Relaxed structures: Mg2Cd3S3Te2

In Mg2Cd3S3Te2, one S atom in 9 (site 2 of 3) was replaced by As, Sb or Bi. All runs used one cell of 30 atoms, in which the atoms and the lattice relaxed.

As substituting for S (site 2 of 3) in Mg2Cd3S3Te2 (Cm), 1 in 9, relaxed in r2SCAN:
30
Lattice="-0.0006 -7.4187 -0.001 6.4239 -3.7088 -0.0019 -2.1452 1.2385 17.8174" pbc="T T T"
Te 2.145 -8.653 0.913
Te 4.282 -4.95 0.913
Te -0.004 -4.944 0.921
Cd 2.161 -8.643 3.766
Cd 4.283 -4.969 3.766
Cd -0.021 -4.934 3.773
S 2.118 -6.169 4.505
S 0.025 -2.458 4.506
S 4.282 -2.502 4.505
Cd 4.279 -9.887 7.081
Cd 2.143 -6.183 7.082
Cd -0.006 -2.473 7.083
S -0.002 -7.417 7.868
As 4.281 -7.418 7.875
S 2.139 -3.709 7.868
Cd 4.279 -7.416 10.395
Cd 2.139 -3.709 10.355
Cd -0.002 0.001 10.356
Te 0.014 -4.954 11.71
Te 4.281 -4.924 11.71
Te 2.122 -1.246 11.711
Mg 0.001 -4.947 14.531
Mg 4.279 -4.933 14.53
Mg 2.129 -1.239 14.531
S 2.142 -6.183 15.15
S 4.277 -9.882 15.158
S -0.011 -2.474 15.159
Mg 4.277 -9.886 17.623
Mg 2.139 -6.181 17.611
Mg -0.007 -2.472 17.625

As substituting for S (site 2 of 3) in Mg2Cd3S3Te2 (Cm), 1 in 9, relaxed in PBEsol:
30
Lattice="-0.0014 -7.3603 -0.0014 6.3721 -3.679 -0.0027 -2.1296 1.2295 17.7049" pbc="T T T"
Te 2.128 -8.584 0.937
Te -0.005 -4.904 0.949
Te 4.248 -4.912 0.937
Cd 2.143 -8.575 3.763
Cd -0.022 -4.895 3.773
Cd 4.248 -4.93 3.763
S 2.1 -6.12 4.487
S 4.247 -2.482 4.487
S 0.024 -2.438 4.488
Cd 2.119 -6.131 7.045
Cd 4.244 -2.453 7.045
Cd -0.002 -2.449 7.046
S -0.004 -7.358 7.809
As 4.246 -7.359 7.817
S 2.12 -3.679 7.809
Cd 4.243 -7.357 10.324
Cd 2.121 -3.678 10.276
Cd -0.003 0.002 10.277
Te 0.015 -4.916 11.615
Te 4.246 -4.883 11.615
Te 2.103 -1.237 11.616
Mg 0 -4.907 14.425
Mg 4.243 -4.891 14.424
Mg 2.108 -1.229 14.425
S 4.24 -9.801 15.047
S 2.124 -6.133 15.037
S -0.014 -2.454 15.05
Mg 4.241 -9.806 17.506
Mg 2.121 -6.132 17.492
Mg -0.01 -2.452 17.508

Sb substituting for S (site 2 of 3) in Mg2Cd3S3Te2 (Cm), 1 in 9, relaxed in r2SCAN:
30
Lattice="-0.0004 -7.4607 -0.0015 6.4606 -3.73 -0.0031 -2.1599 1.247 17.8831" pbc="T T T"
Te 2.16 -8.701 0.891
Te -0.006 -4.971 0.909
Te 4.308 -4.982 0.891
Cd 2.18 -8.688 3.738
Cd 4.307 -5.005 3.738
Cd -0.028 -4.958 3.753
S 2.12 -6.198 4.475
S 0.035 -2.464 4.476
S 4.305 -2.529 4.474
Cd 2.061 -6.164 7.046
Cd 4.302 -2.591 7.045
Cd 0.088 -2.431 7.046
S -0.003 -7.458 7.902
S 2.15 -3.729 7.902
Sb 4.306 -7.46 7.969
Cd 2.15 -3.728 10.409
Cd -0.003 0.002 10.411
Cd 4.301 -7.457 10.659
Te 0.058 -5.007 11.786
Te 4.304 -4.899 11.785
Te 2.088 -1.278 11.787
Mg 0.006 -4.977 14.599
Mg 4.301 -4.951 14.597
Mg 2.131 -1.25 14.599
S 4.3 -9.929 15.224
S 2.159 -6.22 15.211
S -0.02 -2.49 15.227
Mg 4.301 -9.938 17.685
Mg 2.153 -6.217 17.666
Mg -0.012 -2.487 17.688

Sb substituting for S (site 2 of 3) in Mg2Cd3S3Te2 (Cm), 1 in 9, relaxed in PBEsol:
30
Lattice="-0.0005 -7.4024 -0.0021 6.41 -3.7008 -0.0042 -2.1453 1.2386 17.7556" pbc="T T T"
Te 2.144 -8.632 0.91
Te -0.007 -4.931 0.932
Te 4.274 -4.944 0.91
Cd 2.162 -8.62 3.729
Cd 4.273 -4.965 3.729
Cd -0.028 -4.919 3.747
S 2.105 -6.15 4.451
S 4.271 -2.507 4.451
S 0.033 -2.446 4.453
Cd 2.044 -6.115 6.999
Cd 4.268 -2.569 6.998
Cd 0.085 -2.412 7
S -0.004 -7.399 7.833
S 2.132 -3.7 7.833
Sb 4.272 -7.401 7.918
Cd 2.132 -3.699 10.313
Cd -0.004 0.003 10.315
Cd 4.266 -7.398 10.594
Te 0.065 -4.972 11.681
Te 4.27 -4.85 11.681
Te 2.062 -1.273 11.683
Mg 0.004 -4.938 14.486
Mg 4.265 -4.907 14.486
Mg 2.109 -1.24 14.488
S 4.263 -9.847 15.099
S 2.141 -6.171 15.084
S -0.025 -2.471 15.103
Mg 2.135 -6.168 17.535
Mg 4.265 -9.857 17.556
Mg -0.015 -2.467 17.56

Bi substituting for S (site 2 of 3) in Mg2Cd3S3Te2 (Cm), 1 in 9, relaxed in r2SCAN:
30
Lattice="-0.0003 -7.4792 -0.0017 6.4767 -3.7393 -0.0035 -2.166 1.2505 17.9086" pbc="T T T"
Te 2.166 -8.722 0.881
Te -0.007 -4.982 0.904
Te 4.319 -4.995 0.881
Cd 2.187 -8.709 3.725
Cd -0.028 -4.97 3.743
Cd 4.318 -5.018 3.725
S 2.124 -6.213 4.465
S 0.037 -2.469 4.465
S 4.316 -2.537 4.463
Cd 2.024 -6.155 7.028
Cd 4.314 -2.647 7.026
Cd 0.131 -2.413 7.027
S -0.003 -7.477 7.918
S 2.156 -3.739 7.918
Bi 4.318 -7.479 8.013
Cd 2.154 -3.737 10.44
Cd -0.005 0.003 10.442
Cd 4.309 -7.474 10.782
Te 0.073 -5.028 11.812
Te 4.313 -4.89 11.813
Te 2.074 -1.291 11.815
Mg 0.008 -4.991 14.619
Mg 4.312 -4.959 14.619
Mg 2.132 -1.255 14.621
S 4.31 -9.95 15.249
S 2.165 -6.236 15.234
S -0.023 -2.497 15.252
Mg 4.311 -9.96 17.706
Mg 2.159 -6.232 17.686
Mg -0.014 -2.493 17.709

Bi substituting for S (site 2 of 3) in Mg2Cd3S3Te2 (Cm), 1 in 9, relaxed in PBEsol:
30
Lattice="-0.0002 -7.4199 -0.0026 6.4254 -3.7097 -0.0052 -2.1524 1.2427 17.7824" pbc="T T T"
Te 2.151 -8.653 0.899
Te 4.285 -4.957 0.899
Te -0.007 -4.943 0.926
Cd 2.168 -8.64 3.715
Cd 4.283 -4.977 3.715
Cd -0.028 -4.931 3.737
S 2.109 -6.164 4.439
S 0.035 -2.45 4.44
S 4.281 -2.515 4.437
Cd 2.007 -6.106 6.98
Cd 4.278 -2.623 6.977
Cd 0.127 -2.394 6.98
S 2.137 -3.708 7.848
S -0.004 0.003 7.851
Bi 4.282 -7.419 7.972
Cd 2.136 -3.706 10.339
Cd -0.006 0.003 10.342
Cd 4.273 -7.414 10.725
Te 0.083 -4.994 11.708
Te 4.278 -4.837 11.71
Te 2.045 -1.287 11.713
Mg 0.006 -4.95 14.509
Mg 4.274 -4.914 14.51
Mg 2.109 -1.245 14.512
S 4.272 -9.865 15.124
S 2.147 -6.186 15.107
S -0.03 -2.477 15.129
Mg 4.274 -9.877 17.578
Mg 2.14 -6.182 17.555
Mg -0.019 -2.473 17.583
